Relaxed structures: Cu2GeSeTe2

Films of Cu2GeSeTe2 were cut with (010) or (100) faces. Each has the bulk's composition, and bare surfaces. Indices refer to the conventional cell of the ordered crystal (Imm2). The in-plane lattice was held at the bulk's, and all atoms relaxed.

The (010) surface of Cu2GeSeTe2 (Imm2), 12.3 Å film, relaxed in r2SCAN (VASP):
12
Lattice="5.7057 0 0 0 4.2372 0 0 0 23.4146" pbc="T T F"
Te 4.269 2.119 6.403
Cu 5.367 0 7.196
Se 1.488 0 8.642
Ge 2.891 2.119 8.567
Cu 0.069 0 10.582
Te 4.382 2.119 10.734
Te 1.53 0 12.68
Cu 2.922 2.119 12.833
Ge 0.039 0 14.848
Se 4.341 2.119 14.773
Cu 2.514 2.119 16.219
Te 1.416 0 17.012

The (010) surface of Cu2GeSeTe2 (Imm2), 12.3 Å film, relaxed in PBEsol (Quantum ESPRESSO):
12
Lattice="5.6302 0 0 0 4.2401 0 0 0 23.4146" pbc="T T F"
Te 4.226 2.12 6.426
Cu 5.275 0 7.258
Ge 2.847 2.12 8.588
Se 1.471 0 8.66
Cu 0.069 0 10.556
Te 4.335 2.12 10.763
Te 1.52 0 12.651
Cu 2.884 2.12 12.859
Ge 0.031 0 14.826
Se 4.286 2.12 14.755
Cu 2.46 2.12 16.157
Te 1.411 0 16.989

The (100) surface of Cu2GeSeTe2 (Imm2), 8.5 Å film, relaxed in r2SCAN (VASP):
24
Lattice="5.7057 0 0 0 12.4189 0 0 0 19.3413" pbc="T T F"
Te 4.31 4.169 6.362
Te 4.31 8.25 6.362
Se 4.266 0 6.488
Ge 2.786 6.209 6.762
Cu 3.215 2.03 7
Cu 3.215 10.389 7
Ge 5.549 0 8.455
Te 1.311 2.15 8.594
Cu 5.541 4.252 8.6
Cu 5.541 8.167 8.6
Te 1.311 10.269 8.594
Se 1.286 6.209 8.742
Se 4.139 0 10.599
Cu 2.688 1.957 10.741
Te 4.164 4.059 10.747
Te 4.164 8.359 10.747
Cu 2.688 10.462 10.741
Ge 2.696 6.209 10.886
Cu 0.362 4.179 12.341
Cu 0.362 8.24 12.341
Ge 5.639 0 12.579
Se 1.413 6.209 12.853
Te 1.457 2.04 12.979
Te 1.457 10.379 12.979
